Cd4Zn2SeS5 (P3m1)

This crystal was modelled from Cd2HgS3 (P3m1; itself made from CdS by substitution) by replacing 16.7% of the S by Se in an ordered pattern, then replacing Hg by Zn.

Structure relaxed by PBEsol in our DFT code. Also run on that structure: the hybrid HSE06@PBE (GPAW). Relaxed separately: the machine-learned potential MACE-MPA-0+D3(BJ).

Computing times, on virtual CPUs of a shared Intel Xeon (Granite Rapids) server
Method | k-points | One run
PBEsol (our DFT code) | 7×7×1 | not given
GLLB-SC (GPAW) | 7×7×1 | 78 s on 2 CPUs
HSE06@PBE (GPAW) | 4×4×1 | 2.9 min on 2 CPUs
MACE-MPA-0+D3(BJ) | n/a | under 1 s on 1 CPU
One run is the wall time to compute the 12-atom cell from scratch, at fixed geometry with those k-points, plus any analysis of its bands, orbitals and charges, which differs between methods.

The formation energy's elemental references include the S8 molecule.

data_Cd4Zn2SeS5
_symmetry_space_group_name_H-M 'P3m1'
_symmetry_Int_Tables_number 156
_cell_length_a 4.021
_cell_length_b 4.021
_cell_length_c 19.985
_cell_angle_alpha 90
_cell_angle_beta 90
_cell_angle_gamma 120
loop_
_atom_site_label
_atom_site_fract_x
_atom_site_fract_y
_atom_site_fract_z
Se1 0 0 0.1221
S1 0.3333 0.6667 0.303
S2 0.6667 0.3333 0.4757
S3 0 0 0.625
S4 0.3333 0.6667 0.7735
S5 0.6667 0.3333 0.9449
Cd1 0 0 0.9915
Cd2 0.3333 0.6667 0.1782
Cd3 0.6667 0.3333 0.3497
Cd4 0.6667 0.3333 0.8195
Zn1 0 0 0.5089
Zn2 0.3333 0.6667 0.6578

Band gap (eV): PBEsol gives 0.65, HSE06@PBE gives 1.60
Formation energy (eV/atom): PBEsol gives −0.656, MACE-MPA-0+D3(BJ) gives −0.689
Volume per atom (Å³): PBEsol gives 23.32, MACE-MPA-0+D3(BJ) gives 23.79
Bulk modulus (GPa): PBEsol gives 63, MACE-MPA-0+D3(BJ) gives 58
Harmonic-mean electron mass (m_e): PBEsol gives 0.110

In PBEsol the gap is direct; the valence edge is mainly Se p; the conduction edge is mainly Cd s, S s and Zn s.

At 0 K, PBEsol finds no imaginary vibration at the zone centre.